Relaxed structures: W2TiMoTe8

One point defect at a time was put into W2TiMoTe8: W vacancy; Ti-on-W antisite; O interstitial. The perfect cell has 36 atoms. Its lattice was held, and the atoms relaxed.

W2TiMoTe8 (P-6m2), relaxed in rVV10:
{"group": "P-6m2", "cell": {"a": 3.639, "c": 28.298}, "sites": [["Mo", "1e", "2/3", "1/3", 0], ["Te", "2h", "1/3", "2/3", 0.064], ["Te", "2h", "1/3", "2/3", 0.4351], ["Te", "2i", "2/3", "1/3", 0.1854], ["Te", "2i", "2/3", "1/3", 0.3137], ["Ti", "1f", "2/3", "1/3", 0.5], ["W", "2h", "1/3", "2/3", 0.2496]]}

A neutral W vacancy in W2TiMoTe8 (P-6m2), 36-atom cell, relaxed in r2SCAN+rVV10:
{"group": "P31m", "cell": {"a": 6.211, "c": 28.234}, "sites": [["Mo", "3c", 0, 0.3338, 0.9987], ["Te", "1a", 0, 0, 0.0617], ["Te", "1a", 0, 0, 0.4371], ["Te", "1a", 0, 0, 0.5653], ["Te", "1a", 0, 0, 0.9359], ["Te", "2b", "1/3", "2/3", 0.0618], ["Te", "2b", "1/3", "2/3", 0.4372], ["Te", "2b", "1/3", "2/3", 0.5655], ["Te", "2b", "1/3", "2/3", 0.9356], ["Te", "3c", 0, 0.3304, 0.8124], ["Te", "3c", 0, 0.3306, 0.6884], ["Te", "3c", 0, 0.3333, 0.1864], ["Te", "3c", 0, 0.3334, 0.3127], ["Ti", "3c", 0, 0.3333, 0.5013], ["W", "1a", 0, 0, 0.2495], ["W", "2b", "1/3", "2/3", 0.2495], ["W", "2b", "1/3", "2/3", 0.7504]]}

A neutral W vacancy in W2TiMoTe8 (P-6m2), 36-atom cell, relaxed in rVV10:
{"group": "P31m", "cell": {"a": 6.303, "c": 28.298}, "sites": [["Mo", "3c", 0, 0.334, 0.9989], ["Te", "1a", 0, 0, 0.0628], ["Te", "1a", 0, 0, 0.4363], ["Te", "1a", 0, 0, 0.566], ["Te", "1a", 0, 0, 0.9351], ["Te", "2b", "1/3", "2/3", 0.0629], ["Te", "2b", "1/3", "2/3", 0.4365], ["Te", "2b", "1/3", "2/3", 0.5664], ["Te", "2b", "1/3", "2/3", 0.9347], ["Te", "3c", 0, 0.3301, 0.8131], ["Te", "3c", 0, 0.3303, 0.687], ["Te", "3c", 0, 0.3333, 0.1856], ["Te", "3c", 0, 0.3334, 0.3139], ["Ti", "3c", 0, 0.3334, 0.5014], ["W", "1a", 0, 0, 0.2498], ["W", "2b", "1/3", "2/3", 0.2497], ["W", "2b", "1/3", "2/3", 0.7499]]}

A neutral Ti-on-W antisite in W2TiMoTe8 (P-6m2), 36-atom cell, relaxed in r2SCAN+rVV10:
{"group": "P31m", "cell": {"a": 6.211, "c": 28.234}, "sites": [["Mo", "3c", 0, 0.3334, 0.9991], ["Te", "1a", 0, 0, 0.0622], ["Te", "1a", 0, 0, 0.436], ["Te", "1a", 0, 0, 0.5644], ["Te", "1a", 0, 0, 0.9362], ["Te", "2b", "1/3", "2/3", 0.0622], ["Te", "2b", "1/3", "2/3", 0.4361], ["Te", "2b", "1/3", "2/3", 0.5644], ["Te", "2b", "1/3", "2/3", 0.9362], ["Te", "3c", 0, "1/3", 0.1861], ["Te", "3c", 0, 0.3333, 0.3123], ["Te", "3c", 0, 0.3367, 0.8147], ["Te", "3c", 0, 0.3372, 0.688], ["Ti", "1a", 0, 0, 0.7514], ["Ti", "3c", 0, 0.3332, 0.5003], ["W", "1a", 0, 0, 0.2492], ["W", "2b", "1/3", "2/3", 0.2492], ["W", "2b", "1/3", "2/3", 0.7515]]}

A neutral Ti-on-W antisite in W2TiMoTe8 (P-6m2), 36-atom cell, relaxed in rVV10:
{"group": "P31m", "cell": {"a": 6.303, "c": 28.298}, "sites": [["Mo", "3c", 0, 0.3333, 0.9992], ["Te", "1a", 0, 0, 0.0632], ["Te", "1a", 0, 0, 0.4353], ["Te", "1a", 0, 0, 0.5652], ["Te", "1a", 0, 0, 0.9353], ["Te", "2b", "1/3", "2/3", 0.0632], ["Te", "2b", "1/3", "2/3", 0.4354], ["Te", "2b", "1/3", "2/3", 0.5652], ["Te", "2b", "1/3", "2/3", 0.9352], ["Te", "3c", 0, 0.3333, 0.3136], ["Te", "3c", 0, 0.3334, 0.1853], ["Te", "3c", 0, 0.3359, 0.8153], ["Te", "3c", 0, 0.3362, 0.6867], ["Ti", "1a", 0, 0, 0.7511], ["Ti", "3c", 0, 0.3332, 0.5004], ["W", "1a", 0, 0, 0.2495], ["W", "2b", "1/3", "2/3", 0.2495], ["W", "2b", "1/3", "2/3", 0.7511]]}

A neutral O interstitial in W2TiMoTe8 (P-6m2), 36-atom cell, relaxed in r2SCAN+rVV10:
{"group": "P31m", "cell": {"a": 6.211, "c": 28.234}, "sites": [["Mo", "3c", 0, 0.6665, 0.9974], ["O", "1a", 0, 0, 0.2477], ["Te", "3c", 0, 0.3328, 0.0603], ["Te", "3c", 0, 0.3329, 0.4352], ["Te", "3c", 0, 0.3332, 0.9344], ["Te", "3c", 0, 0.3334, 0.5633], ["Te", "3c", 0, 0.6509, 0.3134], ["Te", "3c", 0, 0.6512, 0.1817], ["Te", "3c", 0, 0.6667, 0.812], ["Te", "3c", 0, 0.6667, 0.6859], ["Ti", "3c", 0, 0.6667, 0.4992], ["W", "3c", 0, 0.3326, 0.2475], ["W", "3c", 0, 0.3334, 0.749]]}

A neutral O interstitial in W2TiMoTe8 (P-6m2), 36-atom cell, relaxed in rVV10:
{"group": "P31m", "cell": {"a": 6.303, "c": 28.298}, "sites": [["Mo", "3c", 0, 0.6664, 0.9973], ["O", "1a", 0, 0, 0.248], ["Te", "3c", 0, 0.3327, 0.0612], ["Te", "3c", 0, 0.333, 0.4346], ["Te", "3c", 0, 0.3332, 0.9334], ["Te", "3c", 0, 0.3334, 0.5641], ["Te", "3c", 0, 0.6506, 0.3147], ["Te", "3c", 0, 0.651, 0.1809], ["Te", "3c", 0, 0.6667, 0.8127], ["Te", "3c", 0, 0.6667, 0.6845], ["Ti", "3c", 0, 0.6667, 0.4994], ["W", "3c", 0, 0.3326, 0.2478], ["W", "3c", 0, 0.3334, 0.7486]]}
